Relaxed structures: BaV2PdO8

Biaxial strain was applied to BaV2PdO8 in the (11-20) plane. Positive strain is tensile. Indices refer to the conventional cell of the ordered crystal (P-3). The atoms and the rest of the lattice relaxed, so that the only stress is the imposed one.

BaV2PdO8 (P-3), relaxed in PBEsol (our DFT code):
{"group": "P-3", "cell": {"a": 5.146, "c": 7.328}, "sites": [["Ba", "1a", 0, 0, 0], ["O", "2d", "1/3", "2/3", 0.0496], ["O", "6g", 0.0391, 0.3162, 0.3344], ["Pd", "1b", 0, 0, 0.5], ["V", "2d", "1/3", "2/3", 0.2756]]}

BaV2PdO8 (P-3), relaxed in vdW-DF2 (VASP):
{"group": "P-3", "cell": {"a": 5.269, "c": 7.647}, "sites": [["Ba", "1a", 0, 0, 0], ["O", "2d", "1/3", "2/3", 0.0546], ["O", "6g", 0.0359, 0.3187, 0.3344], ["Pd", "1b", 0, 0, 0.5], ["V", "2d", "1/3", "2/3", 0.2768]]}

BaV2PdO8 (P-3), -2% biaxial strain in the (11-20) plane, relaxed in r2SCAN (our DFT code):
{"group": "P-1", "cell": {"a": 5.087, "b": 5.087, "c": 7.267, "alpha": 90.01, "beta": 90.01, "gamma": 118.36}, "sites": [["Ba", "1a", 0, 0, 0], ["O", "2i", 0.0337, 0.7114, 0.3364], ["O", "2i", 0.2854, 0.3108, 0.3346], ["O", "2i", 0.3204, 0.0374, 0.666], ["O", "2i", 0.3336, 0.6648, 0.0496], ["Pd", "1b", 0, 0, 0.5], ["V", "2i", 0.3368, 0.6629, 0.2768]]}

BaV2PdO8 (P-3), -2% biaxial strain in the (11-20) plane, relaxed in PBEsol (our DFT code):
{"group": "P-1", "cell": {"a": 5.085, "b": 5.086, "c": 7.182, "alpha": 90.0, "beta": 90.0, "gamma": 118.37}, "sites": [["Ba", "1a", 0, 0, 0], ["O", "2i", 0.0352, 0.7144, 0.3344], ["O", "2i", 0.2821, 0.3094, 0.3323], ["O", "2i", 0.3192, 0.0393, 0.6679], ["O", "2i", 0.3336, 0.6652, 0.0441], ["Pd", "1b", 0, 0, 0.5], ["V", "2i", 0.3367, 0.6629, 0.2741]]}

BaV2PdO8 (P-3), -2% biaxial strain in the (11-20) plane, relaxed in vdW-DF2 (VASP):
{"group": "P-1", "cell": {"a": 5.209, "b": 5.209, "c": 7.493, "alpha": 90.01, "beta": 90.01, "gamma": 118.29}, "sites": [["Ba", "1a", 0, 0, 0], ["O", "2i", 0.0383, 0.3214, 0.3314], ["O", "2i", 0.2899, 0.9659, 0.3347], ["O", "2i", 0.3116, 0.2869, 0.6679], ["O", "2i", 0.3349, 0.6666, 0.0485], ["Pd", "1b", 0, 0, 0.5], ["V", "2i", 0.3374, 0.6631, 0.2747]]}

BaV2PdO8 (P-3), -1% biaxial strain in the (11-20) plane, relaxed in r2SCAN (our DFT code):
{"group": "P-1", "cell": {"a": 5.116, "b": 5.117, "c": 7.341, "alpha": 90.01, "beta": 90.01, "gamma": 119.19}, "sites": [["Ba", "1a", 0, 0, 0], ["O", "2i", 0.0371, 0.3189, 0.3354], ["O", "2i", 0.2848, 0.9648, 0.3366], ["O", "2i", 0.3142, 0.2831, 0.6646], ["O", "2i", 0.3338, 0.6662, 0.0524], ["Pd", "1b", 0, 0, 0.5], ["V", "2i", 0.3351, 0.6649, 0.2776]]}

BaV2PdO8 (P-3), -1% biaxial strain in the (11-20) plane, relaxed in PBEsol (our DFT code):
{"group": "P-1", "cell": {"a": 5.115, "b": 5.116, "c": 7.255, "alpha": 90.0, "beta": 90.0, "gamma": 119.2}, "sites": [["Ba", "1a", 0, 0, 0], ["O", "2i", 0.037, 0.7186, 0.6656], ["O", "2i", 0.2796, 0.3127, 0.6668], ["O", "2i", 0.3176, 0.0392, 0.3332], ["O", "2i", 0.3334, 0.6661, 0.9532], ["Pd", "1b", 0, 0, 0.5], ["V", "2i", 0.3349, 0.6648, 0.7252]]}

BaV2PdO8 (P-3), -1% biaxial strain in the (11-20) plane, relaxed in vdW-DF2 (VASP):
{"group": "P-1", "cell": {"a": 5.239, "b": 5.239, "c": 7.57, "alpha": 90.01, "beta": 90.01, "gamma": 119.16}, "sites": [["Ba", "1a", 0, 0, 0], ["O", "2i", 0.0369, 0.3201, 0.333], ["O", "2i", 0.2865, 0.9653, 0.3346], ["O", "2i", 0.3152, 0.2848, 0.6668], ["O", "2i", 0.334, 0.6667, 0.0518], ["Pd", "1b", 0, 0, 0.5], ["V", "2i", 0.3353, 0.665, 0.2759]]}

BaV2PdO8 (P-3), +1% biaxial strain in the (11-20) plane, relaxed in r2SCAN (our DFT code):
{"group": "P-1", "cell": {"a": 5.118, "b": 5.179, "c": 7.489, "alpha": 89.99, "beta": 89.98, "gamma": 60.39}, "sites": [["Ba", "1a", 0, 0, 0], ["O", "2i", 0.0388, 0.6845, 0.6634], ["O", "2i", 0.2785, 0.0425, 0.662], ["O", "2i", 0.3164, 0.7202, 0.338], ["O", "2i", 0.3331, 0.334, 0.9418], ["Pd", "1b", 0, 0, 0.5], ["V", "2i", 0.3319, 0.3366, 0.7206]]}

BaV2PdO8 (P-3), +1% biaxial strain in the (11-20) plane, relaxed in PBEsol (our DFT code):
{"group": "P-1", "cell": {"a": 5.117, "b": 5.177, "c": 7.401, "alpha": 89.99, "beta": 89.97, "gamma": 60.39}, "sites": [["Ba", "1a", 0, 0, 0], ["O", "2i", 0.0415, 0.6861, 0.6658], ["O", "2i", 0.2746, 0.0451, 0.6641], ["O", "2i", 0.3148, 0.7241, 0.3356], ["O", "2i", 0.3333, 0.3337, 0.9475], ["Pd", "1b", 0, 0, 0.5], ["V", "2i", 0.3319, 0.3366, 0.7235]]}

BaV2PdO8 (P-3), +1% biaxial strain in the (11-20) plane, relaxed in vdW-DF2 (VASP):
{"group": "P-1", "cell": {"a": 5.235, "b": 5.3, "c": 7.722, "alpha": 89.98, "beta": 89.95, "gamma": 60.42}, "sites": [["Ba", "1a", 0, 0, 0], ["O", "2i", 0.0374, 0.6842, 0.6663], ["O", "2i", 0.2806, 0.0421, 0.6639], ["O", "2i", 0.3176, 0.717, 0.3361], ["O", "2i", 0.3337, 0.3335, 0.9425], ["Pd", "1b", 0, 0, 0.5], ["V", "2i", 0.3318, 0.3371, 0.7223]]}

BaV2PdO8 (P-3), +2% biaxial strain in the (11-20) plane, relaxed in r2SCAN (our DFT code):
{"group": "P-1", "cell": {"a": 5.091, "b": 5.21, "c": 7.563, "alpha": 89.97, "beta": 89.93, "gamma": 60.78}, "sites": [["Ba", "1a", 0, 0, 0], ["O", "2i", 0.0413, 0.6867, 0.6635], ["O", "2i", 0.2763, 0.0484, 0.6602], ["O", "2i", 0.3152, 0.7211, 0.3394], ["O", "2i", 0.3331, 0.3342, 0.9389], ["Pd", "1b", 0, 0, 0.5], ["V", "2i", 0.3306, 0.3397, 0.7196]]}

BaV2PdO8 (P-3), +2% biaxial strain in the (11-20) plane, relaxed in PBEsol (our DFT code):
{"group": "P-1", "cell": {"a": 5.09, "b": 5.209, "c": 7.475, "alpha": 89.96, "beta": 89.92, "gamma": 60.78}, "sites": [["Ba", "1a", 0, 0, 0], ["O", "2i", 0.0443, 0.6884, 0.6661], ["O", "2i", 0.2723, 0.0512, 0.6622], ["O", "2i", 0.3134, 0.7252, 0.3369], ["O", "2i", 0.3334, 0.3336, 0.9446], ["Pd", "1b", 0, 0, 0.5], ["V", "2i", 0.3308, 0.3398, 0.7226]]}

BaV2PdO8 (P-3), +2% biaxial strain in the (11-20) plane, relaxed in vdW-DF2 (VASP):
{"group": "P-1", "cell": {"a": 5.201, "b": 5.331, "c": 7.799, "alpha": 89.95, "beta": 89.9, "gamma": 60.82}, "sites": [["Ba", "1a", 0, 0, 0], ["O", "2i", 0.0394, 0.687, 0.6672], ["O", "2i", 0.2787, 0.0483, 0.662], ["O", "2i", 0.3163, 0.7167, 0.3377], ["O", "2i", 0.3342, 0.3332, 0.9398], ["Pd", "1b", 0, 0, 0.5], ["V", "2i", 0.3306, 0.3406, 0.7215]]}

BaV2PdO8 (P-3), +2% biaxial strain in the (11-20) plane, other dimensions held, relaxed in r2SCAN (our DFT code):
{"group": "P-1", "cell": {"a": 5.147, "b": 5.225, "c": 7.563, "alpha": 90.0, "beta": 90.0, "gamma": 119.51}, "sites": [["Ba", "1a", 0, 0, 0], ["O", "2i", 0.0457, 0.315, 0.3372], ["O", "2i", 0.2722, 0.9497, 0.3394], ["O", "2i", 0.3163, 0.2739, 0.6609], ["O", "2i", 0.3335, 0.6661, 0.0612], ["Pd", "1b", 0, 0, 0.5], ["V", "2i", 0.3317, 0.6625, 0.2804]]}

BaV2PdO8 (P-3), +2% biaxial strain in the (11-20) plane, other dimensions held, relaxed in PBEsol (our DFT code):
{"group": "P-1", "cell": {"a": 5.146, "b": 5.224, "c": 7.475, "alpha": 90.0, "beta": 90.0, "gamma": 119.51}, "sites": [["Ba", "1a", 0, 0, 0], ["O", "2i", 0.049, 0.3133, 0.3347], ["O", "2i", 0.2678, 0.9466, 0.3372], ["O", "2i", 0.3146, 0.2694, 0.6634], ["O", "2i", 0.3337, 0.6665, 0.0554], ["Pd", "1b", 0, 0, 0.5], ["V", "2i", 0.3318, 0.6625, 0.2773]]}

BaV2PdO8 (P-3), +2% biaxial strain in the (11-20) plane, other dimensions held, relaxed in vdW-DF2 (VASP):
{"group": "P-1", "cell": {"a": 5.27, "b": 5.349, "c": 7.799, "alpha": 90.0, "beta": 90.0, "gamma": 119.51}, "sites": [["Ba", "1a", 0, 0, 0], ["O", "2i", 0.0446, 0.3155, 0.3342], ["O", "2i", 0.2744, 0.9503, 0.3374], ["O", "2i", 0.3173, 0.2768, 0.6632], ["O", "2i", 0.3341, 0.6668, 0.0602], ["Pd", "1b", 0, 0, 0.5], ["V", "2i", 0.3319, 0.6623, 0.2786]]}
